Ti4Rh (R-3m)

This crystal was derived from Nb4Rh (R-3m) by replacing Nb by Ti.

r2SCAN: meta-GGA DFT, gave the structure
PBEsol: plane-wave DFT, relaxed for itself

Computing times, on virtual CPUs of a shared AMD EPYC server
Method | k-points | One run
r2SCAN | 11×11×11 | 51 s on 1 CPU
PBEsol | 11×11×11 | 31 s on 1 CPU
r2SCAN+SOC | 11×11×11 | 66 s on 2 CPUs
HSE06 | 9×9×9 | 70 s on 6 CPUs
HSE12s | 9×9×9 | 53 s on 6 CPUs
PBEsol+DMFT (w2dynamics) | 12×12×12 | not given
One run is the wall time to compute the 5-atom cell from scratch, at fixed geometry with those k-points, plus any analysis of its bands, orbitals and charges, which differs between methods. DMFT's k-points and times are for primitive cells, which can have fewer atoms, and one run covers its bands and all the iterations of its loop.

The plasma energy is the unscreened one, from the bands' slopes on the Fermi surface, which was sampled on a fine grid of its own, and not on the k-mesh. It is not the plasmon's energy, which is shifted by transitions between bands. Among metals that have been measured, Drude fits to optical data mostly come within 10% of such values for simple and noble metals. They are up to about 40% lower for transition metals and their compounds, and lower still for strongly correlated ones. The mean over directions is a root mean square. The resistivity is only the part that phonons cause in a perfect, ordered crystal, by the Boltzmann equation with harmonic phonons and no thermal expansion. In tests, half of 74 compounds measured 1.1 to 2 times r2SCAN's value, or 1.2 to 2.1 times PBEsol's, in part from their defects. A quarter measured more, carbides often several times as much, and a few about a third less than was computed. With a mean free path under about 3 nm a real metal's resistivity begins to saturate. That is left out, and may be why PBEsol puts titanium's and vanadium's about 25% high. Vanadium's is 60% high in r2SCAN, which makes its coupling too strong. The mean over directions is the inverse of the mean conductivity, and is near a polycrystal's value.

Property | r2SCAN | PBEsol
Formation energy (eV/atom) | −0.399 | −0.384
Volume per atom (Å³) | 15.90 | 15.43
Resistivity from phonons at 300 K (mean over directions), in μΩ cm | 61.4 | 53.0
Drude plasma energy (mean over directions), in eV | 3.35 | 3.38

It has no band gap in r2SCAN, and the states at the Fermi level are mainly Ti d. It has none in HSE06 or HSE12s either. Dynamical mean-field theory (PBEsol+DMFT in w2dynamics; U = 4.5 eV and J = 0.67 eV on Rh d; U = 3.7 eV and J = 0.57 eV on Ti d) describes the paramagnet at 600 K. Such results depend on U and J. The paramagnet is a Fermi liquid. It has a mass enhancement of 1.2 and no large unscreened d moment.

At 0 K, r2SCAN finds no imaginary vibration in a supercell of 320 atoms.

The crystal is trigonal (R-3m). Its primitive cell in JSON:
{"lattice_angstrom": [[2.2321, 1.2887, 4.606], [-2.2321, 1.2887, 4.606], [0.0, -2.5774, 4.606]], "species": ["Ti", "Ti", "Ti", "Ti", "Rh"], "fractional": [[0.1849, 0.1849, 0.1849], [0.8151, 0.8151, 0.8151], [0.3994, 0.3994, 0.3994], [0.6006, 0.6006, 0.6006], [0.0, 0.0, 0.0]]}